Relaxed structures: CrIr2Rh

One point defect at a time was put into CrIr2Rh: Ir-on-Cr antisite; Rh vacancy. The perfect cell has 32 atoms. Its lattice was held, and the atoms relaxed.

CrIr2Rh (P4/mmm), spin-polarized, relaxed in r2SCAN:
{"group": "P4/mmm", "cell": {"a": 3.799, "c": 3.788}, "sites": [["Cr", "1a", 0, 0, 0], ["Ir", "2e", 0, 0.5, 0.5], ["Rh", "1c", 0.5, 0.5, 0]]}

CrIr2Rh (P4/mmm), spin-polarized, relaxed in r2SCAN+rVV10:
{"group": "P4/mmm", "cell": {"a": 3.787, "c": 3.775}, "sites": [["Cr", "1a", 0, 0, 0], ["Ir", "2e", 0, 0.5, 0.5], ["Rh", "1c", 0.5, 0.5, 0]]}

A neutral Ir-on-Cr antisite in CrIr2Rh (P4/mmm), 32-atom cell, spin-polarized, relaxed in r2SCAN:
{"group": "I4/mmm", "cell": {"a": 7.598, "c": 15.152}, "sites": [["Cr", "2b", 0, 0, 0.5], ["Cr", "4c", 0, 0.5, 0], ["Cr", "4d", 0, 0.5, 0.25], ["Cr", "4e", 0, 0, 0.2514], ["Ir", "2a", 0, 0, 0], ["Ir", "16n", 0, 0.2498, 0.3747], ["Ir", "16n", 0, 0.2503, 0.1252], ["Rh", "8f", 0.25, 0.25, 0.25], ["Rh", "8h", 0.25, 0.25, 0]]}

A neutral Ir-on-Cr antisite in CrIr2Rh (P4/mmm), 32-atom cell, spin-polarized, relaxed in PBEsol:
{"group": "I4/mmm", "cell": {"a": 7.541, "c": 14.991}, "sites": [["Cr", "2b", 0, 0, 0.5], ["Cr", "4c", 0, 0.5, 0], ["Cr", "4d", 0, 0.5, 0.25], ["Cr", "4e", 0, 0, 0.2506], ["Ir", "2a", 0, 0, 0], ["Ir", "16n", 0, 0.2492, 0.375], ["Ir", "16n", 0, 0.2523, 0.1262], ["Rh", "8f", 0.25, 0.25, 0.25], ["Rh", "8h", 0.2487, 0.2487, 0.5]]}

A neutral Ir-on-Cr antisite in CrIr2Rh (P4/mmm), 32-atom cell, spin-polarized, relaxed in r2SCAN+rVV10:
{"group": "I4/mmm", "cell": {"a": 7.574, "c": 15.099}, "sites": [["Cr", "2b", 0, 0, 0.5], ["Cr", "4c", 0, 0.5, 0], ["Cr", "4d", 0, 0.5, 0.25], ["Cr", "4e", 0, 0, 0.2513], ["Ir", "2a", 0, 0, 0], ["Ir", "16n", 0, 0.2498, 0.3747], ["Ir", "16n", 0, 0.2504, 0.1252], ["Rh", "8f", 0.25, 0.25, 0.25], ["Rh", "8h", 0.2499, 0.2499, 0.5]]}

A neutral Rh vacancy in CrIr2Rh (P4/mmm), 32-atom cell, spin-polarized, relaxed in r2SCAN:
{"group": "I4/mmm", "cell": {"a": 7.598, "c": 15.152}, "sites": [["Cr", "8f", 0.25, 0.25, 0.25], ["Cr", "8h", 0.2484, 0.2484, 0.5], ["Ir", "16n", 0, 0.2461, 0.3768], ["Ir", "16n", 0, 0.2502, 0.1256], ["Rh", "2a", 0, 0, 0], ["Rh", "4c", 0, 0.5, 0], ["Rh", "4d", 0, 0.5, 0.25], ["Rh", "4e", 0, 0, 0.2512]]}

A neutral Rh vacancy in CrIr2Rh (P4/mmm), 32-atom cell, spin-polarized, relaxed in PBEsol:
{"group": "I4/mmm", "cell": {"a": 7.541, "c": 14.991}, "sites": [["Cr", "8f", 0.25, 0.25, 0.25], ["Cr", "8h", 0.2477, 0.2477, 0], ["Ir", "16n", 0, 0.2468, 0.1228], ["Ir", "16n", 0, 0.2499, 0.3742], ["Rh", "2b", 0, 0, 0.5], ["Rh", "4c", 0, 0.5, 0], ["Rh", "4d", 0, 0.5, 0.25], ["Rh", "4e", 0, 0, 0.2483]]}

A neutral Rh vacancy in CrIr2Rh (P4/mmm), 32-atom cell, spin-polarized, relaxed in r2SCAN+rVV10:
{"group": "I4/mmm", "cell": {"a": 7.574, "c": 15.099}, "sites": [["Cr", "8f", 0.25, 0.25, 0.25], ["Cr", "8h", 0.2482, 0.2482, 0.5], ["Ir", "16n", 0, 0.2461, 0.377], ["Ir", "16n", 0, 0.2502, 0.1256], ["Rh", "2a", 0, 0, 0], ["Rh", "4c", 0, 0.5, 0], ["Rh", "4d", 0, 0.5, 0.25], ["Rh", "4e", 0, 0, 0.2512]]}
